Crystal record: Zr2NbSb (P4/mmm)

This crystal was derived from Hf2NbSb (P4/mmm) by replacing Hf by Zr.

How was it computed?
r2SCAN: meta-GGA DFT (VASP), gave the structure
HSE06: hybrid DFT (VASP), at the r2SCAN geometry
PBEsol: plane-wave DFT (VASP), relaxed for itself
RPA@r2SCAN: random-phase approximation (VASP), at the r2SCAN geometry

Computing times, on virtual CPUs of a shared Intel Xeon server
Method | k-points | One run
r2SCAN (VASP) | 11×11×7 | not given
r2SCAN (GPAW) | 11×11×7 | 2.7 min on 4 CPUs
PBEsol (VASP) | 11×11×7 | not given
rSCAN (VASP) | 11×11×7 | not given
MS-B86bl (VASP) | 11×11×7 | not given
HSE06 (VASP) | 10×10×6 | not given
RPA@r2SCAN (VASP) | n/a | not given
PBEsol+DMFT (w2dynamics) | 14×14×8 | not given
One run is the wall time to compute the 4-atom cell from scratch, at fixed geometry with those k-points, plus any analysis of its bands, orbitals and charges, which differs between methods. HSE06 (VASP) takes its exact exchange from every second k-point along each axis. The RPA's time for a cell covers about twenty starts of its program, on the primitive cell and several k-meshes, which count as one run. DMFT's k-points and times are for primitive cells, which can have fewer atoms, and one run covers its bands and all the iterations of its loop.

The RPA's numerical error is about 5 meV per atom in a crystal with a clear gap and 15 in one without, or at times three times that, so it doesn't resolve smaller differences. The Fermi velocity is from interpolated bands, which at times puts it 10 to 20% too low. HSE06 tends to make a metal's bands too wide and its moments too large, so a GGA is often nearer to measurement. The density of states is a broadened average over interpolated bands, and can be 20% or more from the value at the Fermi level itself.

Where are the atoms?
data_Zr2NbSb
_symmetry_space_group_name_H-M 'P4/mmm'
_symmetry_Int_Tables_number 123
_cell_length_a 3.669
_cell_length_b 3.669
_cell_length_c 6.278
_cell_angle_alpha 90
_cell_angle_beta 90
_cell_angle_gamma 90
loop_
_atom_site_label
_atom_site_fract_x
_atom_site_fract_y
_atom_site_fract_z
Nb1 0.5 0.5 0
Sb1 0.5 0.5 0.5
Zr1 0 0 0.2473

What is known of its stability?
At 0 K, PBEsol finds no imaginary vibration at the zone centre.

What does the calculation predict?
Property | r2SCAN | HSE06 | PBEsol | RPA@r2SCAN
Formation energy (eV/atom) | −0.455 | n/a | −0.435 | −0.471
Volume per atom (Å³) | 21.13 | n/a | 20.42 | n/a
Density of states at E_F (states/eV per atom) | 0.56 | 0.40 | 0.60 | n/a
Highest phonon at Γ (cm⁻¹) | n/a | n/a | 213 | n/a
Mean Fermi velocity (10⁵ m/s) | 4.3 | 5.5 | 4.1 | n/a

It has no band gap in r2SCAN, and the states at the Fermi level are mainly Zr d and Nb d. It has none in HSE06 either. Dynamical mean-field theory (PBEsol+DMFT in w2dynamics; U = 3 eV and J = 0.48 eV on Nb d; a static U of 2 eV on Sb p) describes the paramagnet at 600 K. Such results depend on U and J, and some true Mott insulators stay metals. The paramagnet is a Fermi liquid. It has a mass enhancement of 1.1 and no large unscreened d moment.